Relaxed structures: HfZrNbTe6

Biaxial strain was applied to HfZrNbTe6 in the (0001) plane. Positive strain is tensile. The atoms and the rest of the lattice relaxed, so that the only stress is the imposed one.

HfZrNbTe6 (P3m1), -1.6% biaxial strain in the (0001) plane, relaxed in r2SCAN+rVV10:
{"group": "P3m1", "cell": {"a": 3.82, "c": 20.51}, "sites": [["Hf", "1a", 0, 0, 0.3345], ["Nb", "1a", 0, 0, 0.6668], ["Te", "1b", "1/3", "2/3", 0.0889], ["Te", "1b", "1/3", "2/3", 0.4229], ["Te", "1b", "1/3", "2/3", 0.7526], ["Te", "1c", "2/3", "1/3", 0.2462], ["Te", "1c", "2/3", "1/3", 0.5808], ["Te", "1c", "2/3", "1/3", 0.9085], ["Zr", "1a", 0, 0, 0.9987]]}

HfZrNbTe6 (P3m1), -1.6% biaxial strain in the (0001) plane, relaxed in rVV10:
{"group": "P3m1", "cell": {"a": 3.859, "c": 20.592}, "sites": [["Hf", "1a", 0, 0, 0.3346], ["Nb", "1a", 0, 0, 0.6667], ["Te", "1b", "1/3", "2/3", 0.09], ["Te", "1b", "1/3", "2/3", 0.4244], ["Te", "1b", "1/3", "2/3", 0.7538], ["Te", "1c", "2/3", "1/3", 0.245], ["Te", "1c", "2/3", "1/3", 0.5795], ["Te", "1c", "2/3", "1/3", 0.9073], ["Zr", "1a", 0, 0, 0.9987]]}

HfZrNbTe6 (P3m1), -0.8% biaxial strain in the (0001) plane, relaxed in r2SCAN+rVV10:
{"group": "P3m1", "cell": {"a": 3.851, "c": 20.404}, "sites": [["Hf", "1a", 0, 0, 0.3346], ["Nb", "1a", 0, 0, 0.6669], ["Te", "1b", "1/3", "2/3", 0.0884], ["Te", "1b", "1/3", "2/3", 0.4228], ["Te", "1b", "1/3", "2/3", 0.7525], ["Te", "1c", "2/3", "1/3", 0.2466], ["Te", "1c", "2/3", "1/3", 0.5811], ["Te", "1c", "2/3", "1/3", 0.9086], ["Zr", "1a", 0, 0, 0.9986]]}

HfZrNbTe6 (P3m1), -0.8% biaxial strain in the (0001) plane, relaxed in rVV10:
{"group": "P3m1", "cell": {"a": 3.89, "c": 20.429}, "sites": [["Hf", "1a", 0, 0, 0.3347], ["Nb", "1a", 0, 0, 0.6667], ["Te", "1b", "1/3", "2/3", 0.0898], ["Te", "1b", "1/3", "2/3", 0.4243], ["Te", "1b", "1/3", "2/3", 0.7538], ["Te", "1c", "2/3", "1/3", 0.2451], ["Te", "1c", "2/3", "1/3", 0.5795], ["Te", "1c", "2/3", "1/3", 0.9074], ["Zr", "1a", 0, 0, 0.9987]]}

HfZrNbTe6 (P3m1), +0.8% biaxial strain in the (0001) plane, relaxed in r2SCAN+rVV10:
{"group": "P3m1", "cell": {"a": 3.913, "c": 20.207}, "sites": [["Hf", "1a", 0, 0, 0.3349], ["Nb", "1a", 0, 0, 0.667], ["Te", "1b", "1/3", "2/3", 0.0874], ["Te", "1b", "1/3", "2/3", 0.4226], ["Te", "1b", "1/3", "2/3", 0.7522], ["Te", "1c", "2/3", "1/3", 0.2473], ["Te", "1c", "2/3", "1/3", 0.5816], ["Te", "1c", "2/3", "1/3", 0.9088], ["Zr", "1a", 0, 0, 0.9982]]}

HfZrNbTe6 (P3m1), +0.8% biaxial strain in the (0001) plane, relaxed in rVV10:
{"group": "P3m1", "cell": {"a": 3.953, "c": 20.178}, "sites": [["Hf", "1a", 0, 0, 0.3348], ["Nb", "1a", 0, 0, 0.6668], ["Te", "1b", "1/3", "2/3", 0.089], ["Te", "1b", "1/3", "2/3", 0.4242], ["Te", "1b", "1/3", "2/3", 0.7536], ["Te", "1c", "2/3", "1/3", 0.2457], ["Te", "1c", "2/3", "1/3", 0.5799], ["Te", "1c", "2/3", "1/3", 0.9075], ["Zr", "1a", 0, 0, 0.9984]]}

HfZrNbTe6 (P3m1), +1.6% biaxial strain in the (0001) plane, relaxed in r2SCAN+rVV10:
{"group": "P3m1", "cell": {"a": 3.944, "c": 20.109}, "sites": [["Hf", "1a", 0, 0, 0.3351], ["Nb", "1a", 0, 0, 0.6669], ["Te", "1b", "1/3", "2/3", 0.0871], ["Te", "1b", "1/3", "2/3", 0.4226], ["Te", "1b", "1/3", "2/3", 0.7519], ["Te", "1c", "2/3", "1/3", 0.2477], ["Te", "1c", "2/3", "1/3", 0.5818], ["Te", "1c", "2/3", "1/3", 0.9089], ["Zr", "1a", 0, 0, 0.9981]]}

HfZrNbTe6 (P3m1), +1.6% biaxial strain in the (0001) plane, relaxed in rVV10:
{"group": "P3m1", "cell": {"a": 3.985, "c": 20.075}, "sites": [["Hf", "1a", 0, 0, 0.335], ["Nb", "1a", 0, 0, 0.6668], ["Te", "1b", "1/3", "2/3", 0.0886], ["Te", "1b", "1/3", "2/3", 0.4241], ["Te", "1b", "1/3", "2/3", 0.7534], ["Te", "1c", "2/3", "1/3", 0.246], ["Te", "1c", "2/3", "1/3", 0.5802], ["Te", "1c", "2/3", "1/3", 0.9077], ["Zr", "1a", 0, 0, 0.9983]]}

HfZrNbTe6 (P3m1), +1.6% biaxial strain in the (0001) plane, other dimensions held, relaxed in r2SCAN+rVV10:
{"group": "P3m1", "cell": {"a": 3.944, "c": 20.311}, "sites": [["Hf", "1a", 0, 0, 0.335], ["Nb", "1a", 0, 0, 0.667], ["Te", "1b", "1/3", "2/3", 0.0863], ["Te", "1b", "1/3", "2/3", 0.4217], ["Te", "1b", "1/3", "2/3", 0.7513], ["Te", "1c", "2/3", "1/3", 0.2483], ["Te", "1c", "2/3", "1/3", 0.5826], ["Te", "1c", "2/3", "1/3", 0.9097], ["Zr", "1a", 0, 0, 0.9981]]}

HfZrNbTe6 (P3m1), +1.6% biaxial strain in the (0001) plane, other dimensions held, relaxed in rVV10:
{"group": "P3m1", "cell": {"a": 3.985, "c": 20.294}, "sites": [["Hf", "1a", 0, 0, 0.3349], ["Nb", "1a", 0, 0, 0.6669], ["Te", "1b", "1/3", "2/3", 0.0878], ["Te", "1b", "1/3", "2/3", 0.4233], ["Te", "1b", "1/3", "2/3", 0.7528], ["Te", "1c", "2/3", "1/3", 0.2467], ["Te", "1c", "2/3", "1/3", 0.581], ["Te", "1c", "2/3", "1/3", 0.9084], ["Zr", "1a", 0, 0, 0.9982]]}
